Relaxed structures: HfSn3S3Se5

In HfSn3S3Se5, one S atom in 9 (site 3 of 3) was replaced by Cl, As or Sb. All runs used one cell of 36 atoms, in which the atoms and the lattice relaxed.

Cl substituting for S (site 3 of 3) in HfSn3S3Se5 (P3m1), 1 in 9, spin-polarized, relaxed in rVV10:
{"group": "P31m", "cell": {"a": 6.652, "c": 24.219}, "sites": [["Cl", "1a", 0, 0, 0.6826], ["Hf", "3c", 0, 0.3333, 0.0059], ["S", "2b", "1/3", "2/3", 0.6844], ["S", "3c", 0, 0.6664, 0.0612], ["S", "3c", 0, 0.6667, 0.3136], ["Se", "1a", 0, 0, 0.1855], ["Se", "1a", 0, 0, 0.4302], ["Se", "1a", 0, 0, 0.9401], ["Se", "2b", "1/3", "2/3", 0.1855], ["Se", "2b", "1/3", "2/3", 0.4302], ["Se", "2b", "1/3", "2/3", 0.9396], ["Se", "3c", 0, 0.6665, 0.5655], ["Se", "3c", 0, 0.6795, 0.8151], ["Sn", "3c", 0, 0.3333, 0.2528], ["Sn", "3c", 0, 0.3334, 0.4977], ["Sn", "3c", 0, 0.3533, 0.7491]]}

As substituting for S (site 3 of 3) in HfSn3S3Se5 (P3m1), 1 in 9, relaxed in rVV10:
{"group": "P31m", "cell": {"a": 6.684, "c": 23.627}, "sites": [["As", "1a", 0, 0, 0.6727], ["Hf", "3c", 0, 0.3334, 0.0032], ["S", "2b", "1/3", "2/3", 0.6797], ["S", "3c", 0, 0.6663, 0.317], ["S", "3c", 0, 0.6669, 0.0598], ["Se", "1a", 0, 0, 0.1864], ["Se", "1a", 0, 0, 0.435], ["Se", "1a", 0, 0, 0.9359], ["Se", "2b", "1/3", "2/3", 0.1863], ["Se", "2b", "1/3", "2/3", 0.4357], ["Se", "2b", "1/3", "2/3", 0.9361], ["Se", "3c", 0, 0.6634, 0.8104], ["Se", "3c", 0, 0.6692, 0.5743], ["Sn", "3c", 0, 0.3309, 0.5044], ["Sn", "3c", 0, 0.3335, 0.2548], ["Sn", "3c", 0, 0.3379, 0.7409]]}

Sb substituting for S (site 3 of 3) in HfSn3S3Se5 (P3m1), 1 in 9, relaxed in rVV10:
{"group": "P31m", "cell": {"a": 6.711, "c": 23.696}, "sites": [["Hf", "3c", 0, 0.3335, 0.0042], ["S", "2b", "1/3", "2/3", 0.682], ["S", "3c", 0, 0.6663, 0.3164], ["S", "3c", 0, 0.667, 0.0602], ["Sb", "1a", 0, 0, 0.663], ["Se", "1a", 0, 0, 0.1863], ["Se", "1a", 0, 0, 0.4339], ["Se", "1a", 0, 0, 0.9374], ["Se", "2b", "1/3", "2/3", 0.1863], ["Se", "2b", "1/3", "2/3", 0.434], ["Se", "2b", "1/3", "2/3", 0.9375], ["Se", "3c", 0, 0.667, 0.5734], ["Se", "3c", 0, 0.6673, 0.8123], ["Sn", "3c", 0, 0.3302, 0.5021], ["Sn", "3c", 0, 0.3335, 0.2544], ["Sn", "3c", 0, 0.3457, 0.7436]]}
